Relaxed structures: InGa2AsSb2

In InGa2AsSb2, every Ga atom was replaced by B or Al. Each began in the structure of InGa2AsSb2, and the atoms and the lattice relaxed within its symmetry.

InGa2AsSb2 (P3m1), relaxed in LDA (VASP):
{"group": "P3m1", "cell": {"a": 4.278, "c": 10.539}, "sites": [["As", "1a", 0, 0, 0.2623], ["Ga", "1b", "1/3", "2/3", 0.6602], ["Ga", "1c", "2/3", "1/3", 0.3274], ["In", "1a", 0, 0, 0.015], ["Sb", "1b", "1/3", "2/3", 0.9078], ["Sb", "1c", "2/3", "1/3", 0.5773]]}

InGa2AsSb2 (P3m1), relaxed in BEEF-vdW (VASP):
{"group": "P3m1", "cell": {"a": 4.425, "c": 10.879}, "sites": [["As", "1a", 0, 0, 0.2616], ["Ga", "1b", "1/3", "2/3", 0.6604], ["Ga", "1c", "2/3", "1/3", 0.3276], ["In", "1a", 0, 0, 0.0142], ["Sb", "1b", "1/3", "2/3", 0.9083], ["Sb", "1c", "2/3", "1/3", 0.5778]]}

InGa2AsSb2 (P3m1), relaxed in r2SCAN+SOC (our DFT code):
{"group": "P3m1", "cell": {"a": 4.333, "c": 10.671}, "sites": [["As", "1a", 0, 0, 0.262], ["Ga", "1b", "1/3", "2/3", 0.6603], ["Ga", "1c", "2/3", "1/3", 0.3277], ["In", "1a", 0, 0, 0.0147], ["Sb", "1b", "1/3", "2/3", 0.9078], ["Sb", "1c", "2/3", "1/3", 0.5775]]}

InB2AsSb2 (P3m1), unstable to distortion according to a learned potential, relaxed in PBEsol (our DFT code):
{"group": "P3m1", "cell": {"a": 3.446, "c": 11.909}, "sites": [["As", "1a", 0, 0, 0.3098], ["B", "1b", "1/3", "2/3", 0.6299], ["B", "1c", "2/3", "1/3", 0.3637], ["In", "1a", 0, 0, 0.0728], ["Sb", "1b", "1/3", "2/3", 0.8177], ["Sb", "1c", "2/3", "1/3", 0.556]]}

InB2AsSb2 (P3m1), unstable to distortion according to a learned potential, relaxed in BEEF-vdW (VASP):
{"group": "P3m1", "cell": {"a": 3.507, "c": 12.569}, "sites": [["As", "1a", 0, 0, 0.3161], ["B", "1b", "1/3", "2/3", 0.6244], ["B", "1c", "2/3", "1/3", 0.369], ["In", "1a", 0, 0, 0.0845], ["Sb", "1b", "1/3", "2/3", 0.8033], ["Sb", "1c", "2/3", "1/3", 0.5527]]}

InB2AsSb2 (P3m1), unstable to distortion according to a learned potential, relaxed in r2SCAN+SOC (our DFT code):
{"group": "P3m1", "cell": {"a": 3.449, "c": 12.599}, "sites": [["As", "1a", 0, 0, 0.3153], ["B", "1b", "1/3", "2/3", 0.6234], ["B", "1c", "2/3", "1/3", 0.3689], ["In", "1a", 0, 0, 0.092], ["Sb", "1b", "1/3", "2/3", 0.8003], ["Sb", "1c", "2/3", "1/3", 0.5501]]}

InB2AsSb2 (P3m1), unstable to distortion according to a learned potential, relaxed in HSE06 (our DFT code):
{"group": "P3m1", "cell": {"a": 3.441, "c": 12.49}, "sites": [["As", "1a", 0, 0, 0.3153], ["B", "1b", "1/3", "2/3", 0.6236], ["B", "1c", "2/3", "1/3", 0.3688], ["In", "1a", 0, 0, 0.0903], ["Sb", "1b", "1/3", "2/3", 0.8011], ["Sb", "1c", "2/3", "1/3", 0.5508]]}

InAl2AsSb2 (P3m1), relaxed in r2SCAN (our DFT code):
{"group": "P3m1", "cell": {"a": 4.336, "c": 10.695}, "sites": [["Al", "1b", "1/3", "2/3", 0.6609], ["Al", "1c", "2/3", "1/3", 0.3263], ["As", "1a", 0, 0, 0.2625], ["In", "1a", 0, 0, 0.0149], ["Sb", "1b", "1/3", "2/3", 0.9091], ["Sb", "1c", "2/3", "1/3", 0.5764]]}

InAl2AsSb2 (P3m1), relaxed in PBEsol (our DFT code):
{"group": "P3m1", "cell": {"a": 4.322, "c": 10.656}, "sites": [["Al", "1b", "1/3", "2/3", 0.6608], ["Al", "1c", "2/3", "1/3", 0.3255], ["As", "1a", 0, 0, 0.2628], ["In", "1a", 0, 0, 0.0155], ["Sb", "1b", "1/3", "2/3", 0.9093], ["Sb", "1c", "2/3", "1/3", 0.5761]]}

InAl2AsSb2 (P3m1), relaxed in LDA (VASP):
{"group": "P3m1", "cell": {"a": 4.297, "c": 10.589}, "sites": [["Al", "1b", "1/3", "2/3", 0.6612], ["Al", "1c", "2/3", "1/3", 0.3249], ["As", "1a", 0, 0, 0.2624], ["In", "1a", 0, 0, 0.0154], ["Sb", "1b", "1/3", "2/3", 0.9101], ["Sb", "1c", "2/3", "1/3", 0.576]]}

InAl2AsSb2 (P3m1), relaxed in BEEF-vdW (VASP):
{"group": "P3m1", "cell": {"a": 4.398, "c": 10.857}, "sites": [["Al", "1b", "1/3", "2/3", 0.6604], ["Al", "1c", "2/3", "1/3", 0.3267], ["As", "1a", 0, 0, 0.2633], ["In", "1a", 0, 0, 0.015], ["Sb", "1b", "1/3", "2/3", 0.908], ["Sb", "1c", "2/3", "1/3", 0.5765]]}

InAl2AsSb2 (P3m1), relaxed in r2SCAN+SOC (our DFT code):
{"group": "P3m1", "cell": {"a": 4.336, "c": 10.698}, "sites": [["Al", "1b", "1/3", "2/3", 0.6609], ["Al", "1c", "2/3", "1/3", 0.3262], ["As", "1a", 0, 0, 0.2624], ["In", "1a", 0, 0, 0.015], ["Sb", "1b", "1/3", "2/3", 0.9091], ["Sb", "1c", "2/3", "1/3", 0.5764]]}

InAl2AsSb2 (P3m1), relaxed in HSE06 (our DFT code):
{"group": "P3m1", "cell": {"a": 4.333, "c": 10.684}, "sites": [["Al", "1b", "1/3", "2/3", 0.661], ["Al", "1c", "2/3", "1/3", 0.3265], ["As", "1a", 0, 0, 0.2622], ["In", "1a", 0, 0, 0.0146], ["Sb", "1b", "1/3", "2/3", 0.9091], ["Sb", "1c", "2/3", "1/3", 0.5766]]}

InAl2AsSb2 (P3m1), held on the lattice of InGa2AsSb2, relaxed in r2SCAN (our DFT code):
{"group": "P3m1", "cell": {"a": 4.333, "c": 10.67}, "sites": [["Al", "1b", "1/3", "2/3", 0.6608], ["Al", "1c", "2/3", "1/3", 0.3261], ["As", "1a", 0, 0, 0.2626], ["In", "1a", 0, 0, 0.0149], ["Sb", "1b", "1/3", "2/3", 0.9091], ["Sb", "1c", "2/3", "1/3", 0.5764]]}

InAl2AsSb2 (P3m1), held on the lattice of InGa2AsSb2, relaxed in PBEsol (our DFT code):
{"group": "P3m1", "cell": {"a": 4.315, "c": 10.628}, "sites": [["Al", "1b", "1/3", "2/3", 0.6607], ["Al", "1c", "2/3", "1/3", 0.3254], ["As", "1a", 0, 0, 0.263], ["In", "1a", 0, 0, 0.0156], ["Sb", "1b", "1/3", "2/3", 0.9093], ["Sb", "1c", "2/3", "1/3", 0.5761]]}

InAl2AsSb2 (P3m1), held on the lattice of InGa2AsSb2, relaxed in BEEF-vdW (VASP):
{"group": "P3m1", "cell": {"a": 4.425, "c": 10.879}, "sites": [["Al", "1b", "1/3", "2/3", 0.6603], ["Al", "1c", "2/3", "1/3", 0.3267], ["As", "1a", 0, 0, 0.2632], ["In", "1a", 0, 0, 0.0145], ["Sb", "1b", "1/3", "2/3", 0.9084], ["Sb", "1c", "2/3", "1/3", 0.5769]]}

InAl2AsSb2 (P3m1), held on the lattice of InGa2AsSb2, relaxed in r2SCAN+SOC (our DFT code):
{"group": "P3m1", "cell": {"a": 4.333, "c": 10.671}, "sites": [["Al", "1b", "1/3", "2/3", 0.6608], ["Al", "1c", "2/3", "1/3", 0.326], ["As", "1a", 0, 0, 0.2626], ["In", "1a", 0, 0, 0.015], ["Sb", "1b", "1/3", "2/3", 0.9091], ["Sb", "1c", "2/3", "1/3", 0.5764]]}

InAl2AsSb2 (P3m1), held on the lattice of InGa2AsSb2, relaxed in HSE06 (our DFT code):
{"group": "P3m1", "cell": {"a": 4.335, "c": 10.675}, "sites": [["Al", "1b", "1/3", "2/3", 0.6609], ["Al", "1c", "2/3", "1/3", 0.3265], ["As", "1a", 0, 0, 0.2623], ["In", "1a", 0, 0, 0.0145], ["Sb", "1b", "1/3", "2/3", 0.9092], ["Sb", "1c", "2/3", "1/3", 0.5767]]}
